Relaxed structures: Sr2FeMoSe6

In Sr2FeMoSe6, every Mo atom was replaced by Cr or W. Each began in the structure of Sr2FeMoSe6, and the atoms and the lattice relaxed within its symmetry.

Sr2FeMoSe6 (Fm-3m), spin-polarized, unstable to distortion according to a learned potential, relaxed in r2SCAN (VASP) (doubtful):
{"group": "Fm-3m", "cell": {"a": 9.998}, "sites": [["Fe", "4a", 0, 0, 0], ["Mo", "4b", 0, 0, 0.5], ["Se", "24e", 0, 0, 0.2479], ["Sr", "8c", 0.25, 0.25, 0.25]]}

Sr2FeMoSe6 (Fm-3m), spin-polarized, unstable to distortion according to a learned potential, relaxed in AM05 (SIESTA):
{"group": "Fm-3m", "cell": {"a": 9.862}, "sites": [["Fe", "4a", 0, 0, 0], ["Mo", "4b", 0, 0, 0.5], ["Se", "24e", 0, 0, 0.2467], ["Sr", "8c", 0.25, 0.25, 0.25]]}

Sr2FeCrSe6 (Fm-3m), spin-polarized, unstable to distortion according to a learned potential, relaxed in r2SCAN (VASP):
{"group": "Fm-3m", "cell": {"a": 9.917}, "sites": [["Cr", "4b", 0, 0, 0.5], ["Fe", "4a", 0, 0, 0], ["Se", "24e", 0, 0, 0.249], ["Sr", "8c", 0.25, 0.25, 0.25]]}

Sr2FeCrSe6 (Fm-3m), spin-polarized, unstable to distortion according to a learned potential, relaxed in AM05 (SIESTA):
{"group": "Fm-3m", "cell": {"a": 9.75}, "sites": [["Cr", "4b", 0, 0, 0.5], ["Fe", "4a", 0, 0, 0], ["Se", "24e", 0, 0, 0.2484], ["Sr", "8c", 0.25, 0.25, 0.25]]}

Sr2FeWSe6 (Fm-3m), spin-polarized, unstable to distortion according to a learned potential, relaxed in r2SCAN (VASP):
{"group": "Fm-3m", "cell": {"a": 10.006}, "sites": [["Fe", "4a", 0, 0, 0], ["Se", "24e", 0, 0, 0.2505], ["Sr", "8c", 0.25, 0.25, 0.25], ["W", "4b", 0, 0, 0.5]]}

Sr2FeWSe6 (Fm-3m), spin-polarized, unstable to distortion according to a learned potential, relaxed in AM05 (SIESTA):
{"group": "Fm-3m", "cell": {"a": 9.878}, "sites": [["Fe", "4a", 0, 0, 0], ["Se", "24e", 0, 0, 0.248], ["Sr", "8c", 0.25, 0.25, 0.25], ["W", "4b", 0, 0, 0.5]]}
